Relaxed structures: UHg2

Films of UHg2 with (11-20) faces were cut to different thicknesses. Each has the bulk's composition, and bare surfaces. The in-plane lattice was held at the bulk's, and all atoms relaxed.

UHg2 (P6/mmm), spin-polarized, relaxed in PBEsol:
{"group": "P6/mmm", "cell": {"a": 5.068, "c": 2.95}, "sites": [["Hg", "2d", "1/3", "2/3", 0.5], ["U", "1a", 0, 0, 0]]}

The (11-20) surface of UHg2 (P6/mmm), 5.1 Å film, spin-polarized, relaxed in PBEsol:
6
Lattice="2.9497 0 0 0 8.7787 0 0 0 15.5326" pbc="T T F"
Hg 1.475 1.602 6.278
Hg 1.475 7.177 6.278
U 0 4.389 6.917
U 0 0 8.616
Hg 1.475 2.787 9.255
Hg 1.475 5.991 9.255

The (11-20) surface of UHg2 (P6/mmm), 7.6 Å film, spin-polarized, relaxed in PBEsol:
9
Lattice="2.9497 0 0 0 8.7787 0 0 0 18.0653" pbc="T T F"
Hg 1.475 1.49 6.363
Hg 1.475 7.289 6.363
U 0 4.389 6.647
U 0 0 9.033
Hg 1.475 2.866 9.033
Hg 1.475 5.913 9.033
U 0 4.389 11.418
Hg 1.475 1.49 11.703
Hg 1.475 7.289 11.703

The (11-20) surface of UHg2 (P6/mmm), 10.1 Å film, spin-polarized, relaxed in PBEsol:
12
Lattice="2.9497 0 0 0 8.7787 0 0 0 20.5979" pbc="T T F"
Hg 1.475 1.515 6.332
Hg 1.475 7.264 6.332
U 0 4.389 6.666
U 0 0 8.918
Hg 1.475 2.911 9.066
Hg 1.475 5.868 9.066
Hg 1.475 1.478 11.532
Hg 1.475 7.3 11.532
U 0 4.389 11.68
U 0 0 13.932
Hg 1.475 2.874 14.266
Hg 1.475 5.904 14.266

The (11-20) surface of UHg2 (P6/mmm), 12.7 Å film, spin-polarized, relaxed in PBEsol:
15
Lattice="2.9497 0 0 0 8.7787 0 0 0 23.1305" pbc="T T F"
Hg 1.475 1.509 6.332
Hg 1.475 7.269 6.332
U 0 4.389 6.677
U 0 0 8.946
Hg 1.475 2.887 9.058
Hg 1.475 5.892 9.058
Hg 1.475 1.436 11.565
U 0 4.389 11.565
Hg 1.475 7.342 11.565
Hg 1.475 2.887 14.073
Hg 1.475 5.892 14.073
U 0 0 14.184
U 0 4.389 16.453
Hg 1.475 1.509 16.798
Hg 1.475 7.269 16.798
